Relaxed structures: Ba2MgUO6

In Ba2MgUO6, one Ba atom in 8 was replaced by K, Sr or Y. All runs used one cell of 40 atoms, in which the atoms and the lattice relaxed.

Ba2MgUO6 (Fm-3m), relaxed in LDA+SOC:
{"group": "Fm-3m", "cell": {"a": 8.248}, "sites": [["Ba", "8c", 0.25, 0.25, 0.25], ["Mg", "4a", 0, 0, 0], ["O", "24e", 0, 0, 0.2506], ["U", "4b", 0, 0, 0.5]]}

Ba2MgUO6 (Fm-3m), relaxed in r2SCAN+D4:
{"group": "Fm-3m", "cell": {"a": 8.371}, "sites": [["Ba", "8c", 0.25, 0.25, 0.25], ["Mg", "4a", 0, 0, 0], ["O", "24e", 0, 0, 0.2515], ["U", "4b", 0, 0, 0.5]]}

K substituting for Ba in Ba2MgUO6 (Fm-3m), 1 in 8, relaxed in r2SCAN:
{"group": "P-43m", "cell": {"a": 8.375}, "sites": [["Ba", "1b", 0.5, 0.5, 0.5], ["Ba", "3c", 0, 0.5, 0.5], ["Ba", "3d", 0, 0, 0.5], ["K", "1a", 0, 0, 0], ["Mg", "4e", 0.2489, 0.2489, 0.7511], ["O", "12i", 0.0017, 0.2544, 0.2544], ["O", "12i", 0.2505, 0.2505, 0.4976], ["U", "4e", 0.2487, 0.2487, 0.2487]]}

K substituting for Ba in Ba2MgUO6 (Fm-3m), 1 in 8, relaxed in PBEsol:
{"group": "P-43m", "cell": {"a": 8.331}, "sites": [["Ba", "1b", 0.5, 0.5, 0.5], ["Ba", "3c", 0, 0.5, 0.5], ["Ba", "3d", 0, 0, 0.5], ["K", "1a", 0, 0, 0], ["Mg", "4e", 0.2491, 0.2491, 0.7509], ["O", "12i", 0.0016, 0.255, 0.255], ["O", "12i", 0.2508, 0.2508, 0.4979], ["U", "4e", 0.249, 0.249, 0.249]]}

K substituting for Ba in Ba2MgUO6 (Fm-3m), 1 in 8, relaxed in LDA+SOC:
{"group": "P-43m", "cell": {"a": 8.23}, "sites": [["Ba", "1b", 0.5, 0.5, 0.5], ["Ba", "3c", 0, 0.5, 0.5], ["Ba", "3d", 0, 0, 0.5], ["K", "1a", 0, 0, 0], ["Mg", "4e", 0.2491, 0.2491, 0.7509], ["O", "12i", 0.0008, 0.2548, 0.2548], ["O", "12i", 0.2507, 0.2507, 0.4986], ["U", "4e", 0.2489, 0.2489, 0.2489]]}

K substituting for Ba in Ba2MgUO6 (Fm-3m), 1 in 8, relaxed in r2SCAN+D4:
{"group": "P-43m", "cell": {"a": 8.355}, "sites": [["Ba", "1b", 0.5, 0.5, 0.5], ["Ba", "3c", 0, 0.5, 0.5], ["Ba", "3d", 0, 0, 0.5], ["K", "1a", 0, 0, 0], ["Mg", "4e", 0.2489, 0.2489, 0.7511], ["O", "12i", 0.0014, 0.2543, 0.2543], ["O", "12i", 0.2505, 0.2505, 0.4978], ["U", "4e", 0.2487, 0.2487, 0.2487]]}

Sr substituting for Ba in Ba2MgUO6 (Fm-3m), 1 in 8, relaxed in r2SCAN:
{"group": "P-43m", "cell": {"a": 8.37}, "sites": [["Ba", "1b", 0.5, 0.5, 0.5], ["Ba", "3c", 0, 0.5, 0.5], ["Ba", "3d", 0, 0, 0.5], ["Mg", "4e", 0.2492, 0.2492, 0.7508], ["O", "12i", 0.001, 0.2472, 0.2472], ["O", "12i", 0.249, 0.249, 0.4982], ["Sr", "1a", 0, 0, 0], ["U", "4e", 0.2488, 0.2488, 0.2488]]}

Sr substituting for Ba in Ba2MgUO6 (Fm-3m), 1 in 8, relaxed in PBEsol:
{"group": "P-43m", "cell": {"a": 8.325}, "sites": [["Ba", "1b", 0.5, 0.5, 0.5], ["Ba", "3c", 0, 0.5, 0.5], ["Ba", "3d", 0, 0, 0.5], ["Mg", "4e", 0.2494, 0.2494, 0.7506], ["O", "12i", 0.0007, 0.2474, 0.2474], ["O", "12i", 0.2491, 0.2491, 0.4985], ["Sr", "1a", 0, 0, 0], ["U", "4e", 0.2489, 0.2489, 0.2489]]}

Sr substituting for Ba in Ba2MgUO6 (Fm-3m), 1 in 8, relaxed in LDA+SOC:
{"group": "P-43m", "cell": {"a": 8.228}, "sites": [["Ba", "1b", 0.5, 0.5, 0.5], ["Ba", "3c", 0, 0.5, 0.5], ["Ba", "3d", 0, 0, 0.5], ["Mg", "4e", 0.2494, 0.2494, 0.7506], ["O", "12i", 0.0001, 0.2472, 0.7528], ["O", "12i", 0.2491, 0.2491, 0.4994], ["Sr", "1a", 0, 0, 0], ["U", "4e", 0.2489, 0.2489, 0.2489]]}

Sr substituting for Ba in Ba2MgUO6 (Fm-3m), 1 in 8, relaxed in r2SCAN+D4:
{"group": "P-43m", "cell": {"a": 8.35}, "sites": [["Ba", "1b", 0.5, 0.5, 0.5], ["Ba", "3c", 0, 0.5, 0.5], ["Ba", "3d", 0, 0, 0.5], ["Mg", "4e", 0.2492, 0.2492, 0.7508], ["O", "12i", 0.0008, 0.2471, 0.2471], ["O", "12i", 0.249, 0.249, 0.4985], ["Sr", "1a", 0, 0, 0], ["U", "4e", 0.2488, 0.2488, 0.2488]]}
